Relaxed structures: Mg6S5Se

In Mg6S5Se, every Mg atom was replaced by Ca, Zn or Cd. Each began in the structure of Mg6S5Se, and the atoms and the lattice relaxed within its symmetry.

Mg6S5Se (C2/m), relaxed in r2SCAN (our DFT code):
{"group": "C2/m", "cell": {"a": 6.43, "b": 11.137, "c": 6.428, "beta": 109.47}, "sites": [["Mg", "4i", 0.2431, 0.5, 0.2538], ["Mg", "8j", 0.245, 0.3293, 0.7475], ["S", "2d", 0, 0.5, 0.5], ["S", "4g", 0, 0.3336, 0], ["S", "4h", 0, 0.1667, 0.5], ["Se", "2a", 0, 0, 0]]}

Ca6S5Se (C2/m), relaxed in BEEF-vdW (VASP):
{"group": "C2/m", "cell": {"a": 7.093, "b": 12.286, "c": 7.092, "beta": 109.48}, "sites": [["Ca", "4i", 0.2448, 0.5, 0.2539], ["Ca", "8j", 0.2459, 0.3301, 0.7476], ["S", "2d", 0, 0.5, 0.5], ["S", "4g", 0, 0.3334, 0], ["S", "4h", 0, 0.1662, 0.5], ["Se", "2a", 0, 0, 0]]}

Zn6S5Se (C2/m), unstable to distortion according to a learned potential, relaxed in r2SCAN (our DFT code):
{"group": "C2/m", "cell": {"a": 6.254, "b": 10.843, "c": 6.249, "beta": 109.44}, "sites": [["S", "2d", 0, 0.5, 0.5], ["S", "4g", 0, 0.3343, 0], ["S", "4h", 0, 0.1681, 0.5], ["Se", "2a", 0, 0, 0], ["Zn", "4i", 0.2389, 0.5, 0.2515], ["Zn", "8j", 0.2432, 0.3283, 0.7463]]}

Zn6S5Se (C2/m), unstable to distortion according to a learned potential, relaxed in PBEsol (our DFT code):
{"group": "C2/m", "cell": {"a": 6.202, "b": 10.744, "c": 6.2, "beta": 109.64}, "sites": [["S", "2d", 0, 0.5, 0.5], ["S", "4g", 0, 0.3341, 0], ["S", "4h", 0, 0.1673, 0.5], ["Se", "2a", 0, 0, 0], ["Zn", "4i", 0.2392, 0.5, 0.2524], ["Zn", "8j", 0.243, 0.328, 0.7462]]}

Zn6S5Se (C2/m), unstable to distortion according to a learned potential, relaxed in BEEF-vdW (VASP):
{"group": "C2/m", "cell": {"a": 6.358, "b": 11.023, "c": 6.35, "beta": 109.52}, "sites": [["S", "2d", 0, 0.5, 0.5], ["S", "4g", 0, 0.3347, 0], ["S", "4h", 0, 0.169, 0.5], ["Se", "2a", 0, 0, 0], ["Zn", "4i", 0.2355, 0.5, 0.2493], ["Zn", "8j", 0.2424, 0.3277, 0.7452]]}

Cd6S5Se (C2/m), relaxed in r2SCAN (our DFT code):
{"group": "C2/m", "cell": {"a": 6.729, "b": 11.654, "c": 6.726, "beta": 109.47}, "sites": [["Cd", "4i", 0.2431, 0.5, 0.2531], ["Cd", "8j", 0.2451, 0.3295, 0.7473], ["S", "2d", 0, 0.5, 0.5], ["S", "4g", 0, 0.3338, 0], ["S", "4h", 0, 0.1669, 0.5], ["Se", "2a", 0, 0, 0]]}

Cd6S5Se (C2/m), relaxed in PBEsol (our DFT code):
{"group": "C2/m", "cell": {"a": 6.659, "b": 11.536, "c": 6.656, "beta": 109.47}, "sites": [["Cd", "4i", 0.2428, 0.5, 0.253], ["Cd", "8j", 0.2449, 0.3293, 0.747], ["S", "2d", 0, 0.5, 0.5], ["S", "4g", 0, 0.3338, 0], ["S", "4h", 0, 0.1665, 0.5], ["Se", "2a", 0, 0, 0]]}

Cd6S5Se (C2/m), relaxed in BEEF-vdW (VASP):
{"group": "C2/m", "cell": {"a": 6.839, "b": 11.847, "c": 6.835, "beta": 109.47}, "sites": [["Cd", "4i", 0.2423, 0.5, 0.2529], ["Cd", "8j", 0.2447, 0.3293, 0.747], ["S", "2d", 0, 0.5, 0.5], ["S", "4g", 0, 0.3339, 0], ["S", "4h", 0, 0.1671, 0.5], ["Se", "2a", 0, 0, 0]]}
